Relaxed structures: SrAgSi

In SrAgSi, every Ag atom was replaced by Pd or Cd. Each began in the structure of SrAgSi, and the atoms and the lattice relaxed within its symmetry.

SrAgSi (P63/mmc), relaxed in optB86b-vdW (VASP):
{"group": "P6_3/mmc", "cell": {"a": 4.34, "c": 9.156}, "sites": [["Ag", "2c", "1/3", "2/3", 0.25], ["Si", "2d", "1/3", "2/3", 0.75], ["Sr", "2a", 0, 0, 0]]}

SrAgSi (P63/mmc), relaxed in optPBE-vdW (VASP):
{"group": "P6_3/mmc", "cell": {"a": 4.394, "c": 9.23}, "sites": [["Ag", "2c", "1/3", "2/3", 0.25], ["Si", "2d", "1/3", "2/3", 0.75], ["Sr", "2a", 0, 0, 0]]}

SrAgSi (P63/mmc), relaxed in WC (SIESTA):
{"group": "P6_3/mmc", "cell": {"a": 4.371, "c": 8.896}, "sites": [["Ag", "2c", "1/3", "2/3", 0.25], ["Si", "2d", "1/3", "2/3", 0.75], ["Sr", "2a", 0, 0, 0]]}

SrPdSi (P63/mmc), relaxed in PBEsol (our DFT code):
{"group": "P6_3/mmc", "cell": {"a": 4.128, "c": 9.323}, "sites": [["Pd", "2c", "1/3", "2/3", 0.25], ["Si", "2d", "1/3", "2/3", 0.75], ["Sr", "2a", 0, 0, 0]]}

SrPdSi (P63/mmc), relaxed in optB86b-vdW (VASP):
{"group": "P6_3/mmc", "cell": {"a": 4.166, "c": 9.305}, "sites": [["Pd", "2c", "1/3", "2/3", 0.25], ["Si", "2d", "1/3", "2/3", 0.75], ["Sr", "2a", 0, 0, 0]]}

SrPdSi (P63/mmc), relaxed in optPBE-vdW (VASP):
{"group": "P6_3/mmc", "cell": {"a": 4.206, "c": 9.402}, "sites": [["Pd", "2c", "1/3", "2/3", 0.25], ["Si", "2d", "1/3", "2/3", 0.75], ["Sr", "2a", 0, 0, 0]]}

SrPdSi (P63/mmc), relaxed in HSE06 (our DFT code):
{"group": "P6_3/mmc", "cell": {"a": 4.134, "c": 9.631}, "sites": [["Pd", "2c", "1/3", "2/3", 0.25], ["Si", "2d", "1/3", "2/3", 0.75], ["Sr", "2a", 0, 0, 0]]}

SrCdSi (P63/mmc), relaxed in PBEsol (our DFT code):
{"group": "P6_3/mmc", "cell": {"a": 4.518, "c": 8.667}, "sites": [["Cd", "2c", "1/3", "2/3", 0.25], ["Si", "2d", "1/3", "2/3", 0.75], ["Sr", "2a", 0, 0, 0]]}

SrCdSi (P63/mmc), relaxed in optB86b-vdW (VASP):
{"group": "P6_3/mmc", "cell": {"a": 4.565, "c": 8.636}, "sites": [["Cd", "2c", "1/3", "2/3", 0.25], ["Si", "2d", "1/3", "2/3", 0.75], ["Sr", "2a", 0, 0, 0]]}

SrCdSi (P63/mmc), relaxed in optPBE-vdW (VASP):
{"group": "P6_3/mmc", "cell": {"a": 4.605, "c": 8.816}, "sites": [["Cd", "2c", "1/3", "2/3", 0.25], ["Si", "2d", "1/3", "2/3", 0.75], ["Sr", "2a", 0, 0, 0]]}

SrCdSi (P63/mmc), relaxed in HSE06 (our DFT code):
{"group": "P6_3/mmc", "cell": {"a": 4.565, "c": 8.87}, "sites": [["Cd", "2c", "1/3", "2/3", 0.25], ["Si", "2d", "1/3", "2/3", 0.75], ["Sr", "2a", 0, 0, 0]]}

SrCdSi (P63/mmc), relaxed in WC (SIESTA):
{"group": "P6_3/mmc", "cell": {"a": 4.532, "c": 8.682}, "sites": [["Cd", "2c", "1/3", "2/3", 0.25], ["Si", "2d", "1/3", "2/3", 0.75], ["Sr", "2a", 0, 0, 0]]}

SrCdSi (P63/mmc), held on the lattice of SrAgSi, relaxed in r2SCAN (our DFT code):
{"group": "P6_3/mmc", "cell": {"a": 4.334, "c": 9.317}, "sites": [["Cd", "2c", "1/3", "2/3", 0.25], ["Si", "2d", "1/3", "2/3", 0.75], ["Sr", "2a", 0, 0, 0]]}

SrCdSi (P63/mmc), held on the lattice of SrAgSi, relaxed in PBEsol (our DFT code):
{"group": "P6_3/mmc", "cell": {"a": 4.298, "c": 9.167}, "sites": [["Cd", "2c", "1/3", "2/3", 0.25], ["Si", "2d", "1/3", "2/3", 0.75], ["Sr", "2a", 0, 0, 0]]}

SrCdSi (P63/mmc), held on the lattice of SrAgSi, relaxed in optB86b-vdW (VASP):
{"group": "P6_3/mmc", "cell": {"a": 4.34, "c": 9.156}, "sites": [["Cd", "2c", "1/3", "2/3", 0.25], ["Si", "2d", "1/3", "2/3", 0.75], ["Sr", "2a", 0, 0, 0]]}

SrCdSi (P63/mmc), held on the lattice of SrAgSi, relaxed in optPBE-vdW (VASP):
{"group": "P6_3/mmc", "cell": {"a": 4.394, "c": 9.23}, "sites": [["Cd", "2c", "1/3", "2/3", 0.25], ["Si", "2d", "1/3", "2/3", 0.75], ["Sr", "2a", 0, 0, 0]]}

SrCdSi (P63/mmc), held on the lattice of SrAgSi, relaxed in HSE06 (our DFT code):
{"group": "P6_3/mmc", "cell": {"a": 4.35, "c": 9.329}, "sites": [["Cd", "2c", "1/3", "2/3", 0.25], ["Si", "2d", "1/3", "2/3", 0.75], ["Sr", "2a", 0, 0, 0]]}
